Orthorhombic CsKPdBr4 from first principles

CsKPdBr4 was modelled from K2PdBr4 (P4/mmm) by replacing 50% of the K by Cs in an ordered pattern.

How was it computed?
We optimised the atoms and lattice with plane-wave PBE in our DFT code, keeping the symmetry. We then ran the hybrid HSE06 (VASP) on the result. For comparison we relaxed it with the machine-learned potential PET-OMAD-S.

Computing times, on virtual CPUs of a shared Intel Xeon (Granite Rapids) server
Method | k-points | One run
PBE (our DFT code) | 3×3×6 | 68 s on 1 CPU
r2SCAN (our DFT code) | 3×3×6 | 51 s on 1 CPU
HSE06 (VASP) | 2×2×3 | not given
PET-OMAD-S | n/a | under 1 s on 1 CPU
One run is the wall time to compute the 7-atom cell from scratch, at fixed geometry with those k-points, plus any analysis of its bands, orbitals and charges, which differs between methods.

The formation energy's elemental references include the Br2 molecule.

Where are the atoms?
data_CsKPdBr4
_symmetry_space_group_name_H-M 'Pmmm'
_symmetry_Int_Tables_number 47
_cell_length_a 4.663
_cell_length_b 7.509
_cell_length_c 8.082
_cell_angle_alpha 90
_cell_angle_beta 90
_cell_angle_gamma 90
loop_
_atom_site_label
_atom_site_fract_x
_atom_site_fract_y
_atom_site_fract_z
Cs1 0.5 0 0.5
K1 0.5 0.5 0
Br1 0 0.2354 0.2142
Pd1 0 0 0

Cs has 8 Br at 3.73 Å; K has 8 Br at 3.52 Å; Pd has 4 Br at 2.47 Å.

What is known of its stability?
At 0 K, PBE finds no imaginary vibration at the zone centre. Its PBE energy of mixing from K2PdBr4 and Cs2PdBr4 in the P4/mmm structure is +4 meV/atom.

What does the calculation predict?
Property | Method and value
Band gap (eV) | PBE gives 1.30, HSE06 gives 2.72
Formation energy (eV/atom) | PBE gives −1.287, PET-OMAD-S gives −1.288
Volume per atom (Å³) | PBE gives 40.43, PET-OMAD-S gives 36.96
Mean static permittivity | PBE gives 5.9
Bulk modulus (GPa) | PBE gives 9, PET-OMAD-S gives 11
Mean electronic permittivity | PBE gives 2.89

In PBE the gap is direct; the valence edge is mainly Pd d and Br p; the conduction edge is mainly Br p and Pd d.